Relaxed structures: AgBO2

One point defect at a time was put into AgBO2: O vacancy (site 1 of 2); Ag interstitial. The perfect cell has 32 atoms. Its lattice was held, and the atoms relaxed.

AgBO2 (C2/m), relaxed in r2SCAN:
{"group": "C2/m", "cell": {"a": 10.089, "b": 4.033, "c": 5.127, "beta": 109.94}, "sites": [["Ag", "4i", 0.1898, 0, 0.627], ["B", "4g", 0, 0.2514, 0], ["O", "4i", 0.0213, 0, 0.2206], ["O", "4i", 0.1114, 0.5, 0.0324]]}

AgBO2 (C2/m), relaxed in r2SCAN+D4:
{"group": "C2/m", "cell": {"a": 9.984, "b": 4.021, "c": 5.074, "beta": 109.19}, "sites": [["Ag", "4i", 0.1909, 0, 0.6306], ["B", "4g", 0, 0.2515, 0], ["O", "4i", 0.0241, 0, 0.2228], ["O", "4i", 0.1117, 0.5, 0.0242]]}

A neutral O vacancy (site 1 of 2) in AgBO2 (C2/m), 32-atom cell, relaxed in r2SCAN:
31
Lattice="-1.8237 4.0326 4.7916 -1.8237 -4.0326 4.7916 10.0873 0 0.1582" pbc="T T T"
O 6.126 0 0.261
Ag 7.485 0 1.911
Ag 0.22 0 2.171
Ag 5.803 -2.05 3.18
Ag 5.803 2.05 3.18
O 3.423 -2.017 3.832
O 3.423 2.017 3.832
O 8.344 0 3.925
O 2.172 0 4.68
B -1.74 -2.97 4.824
B -1.812 -1.007 4.831
B -1.812 1.007 4.831
B -1.74 2.97 4.824
B 3.236 -3.02 4.893
O 7.226 -2.06 4.894
O -0.699 -1.971 4.89
B 3.207 -0.983 4.887
B 3.207 0.983 4.887
O -0.699 1.971 4.89
O 7.226 2.06 4.894
B 3.236 3.02 4.893
O 4.31 0 5.075
O -1.96 0 5.901
O 3.045 -2.019 5.956
O 3.045 2.019 5.956
Ag 0.644 -2.183 6.644
Ag 0.644 2.183 6.644
Ag 5.68 0 6.762
Ag -0.915 0 7.793
O 6.617 0 8.835
O 0.345 0 9.519

A neutral O vacancy (site 1 of 2) in AgBO2 (C2/m), 32-atom cell, relaxed in PBEsol:
31
Lattice="-1.8651 4.0529 4.8074 -1.8651 -4.0529 4.8074 10.0566 0 0.0599" pbc="T T T"
O 6.094 0 0.26
Ag 7.403 0 1.906
Ag 0.145 0 2.098
Ag 5.771 -2.059 3.07
Ag 5.771 2.059 3.07
O 3.407 -2.021 3.809
O 8.377 0 3.835
O 3.407 2.021 3.809
O 2.122 0 4.603
O 7.179 -2.06 4.737
O 7.179 2.06 4.737
B -1.778 -2.996 4.841
B -1.828 -1.016 4.837
B -1.828 1.016 4.837
B -1.778 2.996 4.841
B 3.171 -3.035 4.861
B 3.144 -0.986 4.862
B 3.144 0.986 4.862
B 3.171 3.035 4.861
O -0.729 -1.992 4.963
O -0.729 1.992 4.963
O 4.237 0 5.101
O 2.932 -2.032 5.919
O -2.036 0 5.895
O 2.932 2.032 5.919
Ag 0.534 -2.19 6.708
Ag 0.534 2.19 6.708
Ag 5.578 0 6.758
Ag -0.981 0 7.747
O 6.55 0 8.754
O 0.251 0 9.451

A neutral O vacancy (site 1 of 2) in AgBO2 (C2/m), 32-atom cell, relaxed in r2SCAN+D4:
31
Lattice="-1.7738 4.0212 4.7538 -1.7738 -4.0212 4.7538 9.9813 0 0.2218" pbc="T T T"
O 6.079 0 0.262
Ag 7.42 0 1.93
Ag 0.239 0 2.169
Ag 5.769 -2.035 3.214
Ag 5.769 2.035 3.214
O 3.388 -2.01 3.824
O 3.388 2.01 3.824
O 8.269 0 3.948
O 2.157 0 4.708
B -1.688 -2.966 4.787
O -0.645 -1.967 4.827
B -1.757 -1.006 4.793
B -1.757 1.006 4.793
O -0.645 1.967 4.827
B -1.688 2.966 4.787
B 3.232 -3.012 4.887
O 7.17 -2.054 4.944
B 3.2 -0.98 4.884
B 3.2 0.98 4.884
O 7.17 2.054 4.944
B 3.232 3.012 4.887
O 4.308 0 5.042
O -1.882 0 5.863
O 3.069 -2.015 5.956
O 3.069 2.015 5.956
Ag 0.672 -2.179 6.6
Ag 0.672 2.179 6.6
Ag 5.658 0 6.748
Ag -0.853 0 7.759
O 6.592 0 8.816
O 0.386 0 9.503

A neutral Ag interstitial in AgBO2 (C2/m), 32-atom cell, relaxed in r2SCAN:
33
Lattice="-1.8237 4.0326 4.7916 -1.8237 -4.0326 4.7916 10.0873 0 0.1582" pbc="T T T"
O 6.031 -0.003 0.265
O -0.016 0.003 1.004
Ag 7.72 -1.333 1.744
Ag 7.731 1.339 1.753
Ag 0.757 0 3.051
Ag 5.611 -2.032 3.281
Ag 5.611 2.03 3.28
O 8.465 0.003 3.84
O 3.308 -2.013 3.857
O 3.307 2.008 3.857
B -1.693 -3.017 4.734
B -1.747 -0.997 4.749
B -1.747 1.001 4.75
B -1.693 3.021 4.735
O 7.284 -2.04 4.777
O 2.064 -0.003 4.779
O 7.284 2.044 4.778
B 3.138 -3.043 4.917
O -0.663 -1.992 4.864
B 3.123 -1.007 4.928
B 3.123 1.002 4.928
O -0.663 1.996 4.865
B 3.138 3.038 4.917
O 4.201 -0.002 5.075
O -1.926 0.001 5.812
O 2.958 -2.024 5.976
O 2.958 2.019 5.975
Ag 0.602 -2.046 6.634
Ag 0.602 2.045 6.635
Ag 5.522 0.002 6.795
Ag -1.006 -0.001 7.786
O 6.715 0.001 8.622
O 0.238 -0.002 9.554

A neutral Ag interstitial in AgBO2 (C2/m), 32-atom cell, relaxed in PBEsol:
33
Lattice="-1.8651 4.0529 4.8074 -1.8651 -4.0529 4.8074 10.0566 0 0.0599" pbc="T T T"
O 6.015 -0.002 0.26
O -0.074 0.002 1.014
Ag 7.695 -1.344 1.652
Ag 7.698 1.344 1.655
Ag 0.723 0 3.008
Ag 5.597 -2.054 3.156
Ag 5.598 2.054 3.155
O 3.331 -2.02 3.825
O 8.425 0.002 3.781
O 3.33 2.017 3.825
O 7.195 -2.051 4.68
O 2.031 -0.001 4.682
O 7.195 2.054 4.681
B -1.752 -3.032 4.765
B -1.803 -1.001 4.78
B -1.803 1.004 4.78
B -1.752 3.035 4.766
B 3.094 -3.057 4.873
O -0.729 -2.004 4.937
B 3.08 -1.011 4.889
B 3.08 1.008 4.888
O -0.73 2.007 4.938
B 3.094 3.055 4.873
O 4.142 -0.001 5.096
O -2.028 0.001 5.839
O 2.846 -2.035 5.924
O 2.846 2.032 5.924
Ag 0.519 -2.056 6.677
Ag 0.519 2.056 6.678
Ag 5.453 0 6.773
Ag -1.079 0 7.754
O 6.627 0.001 8.576
O 0.162 -0.001 9.467

A neutral Ag interstitial in AgBO2 (C2/m), 32-atom cell, relaxed in r2SCAN+D4:
33
Lattice="-1.7738 4.0212 4.7538 -1.7738 -4.0212 4.7538 9.9813 0 0.2218" pbc="T T T"
O 5.974 0 0.278
O 0.022 0.001 0.996
Ag 7.641 -1.329 1.806
Ag 7.646 1.33 1.809
Ag 0.782 0 3.044
Ag 5.56 -2.08 3.328
Ag 5.561 2.079 3.327
O 3.256 -2.012 3.854
O 8.388 0.001 3.852
O 3.256 2.011 3.854
B -1.63 -3.011 4.685
B -1.69 -0.996 4.701
B -1.69 0.997 4.702
B -1.63 3.012 4.686
O -0.599 -1.984 4.793
O 7.238 -2.038 4.812
O 2.048 0 4.806
O -0.599 1.985 4.793
O 7.238 2.039 4.813
B 3.124 -3.032 4.925
B 3.114 -1 4.922
B 3.114 1 4.922
B 3.124 3.032 4.925
O 4.197 0 5.028
O -1.846 0 5.766
O 2.985 -2.009 5.981
O 2.985 2.009 5.981
Ag 0.63 -2.036 6.588
Ag 0.63 2.036 6.588
Ag 5.52 0 6.756
Ag -0.932 0 7.75
O 6.699 0 8.597
O 0.269 0 9.562
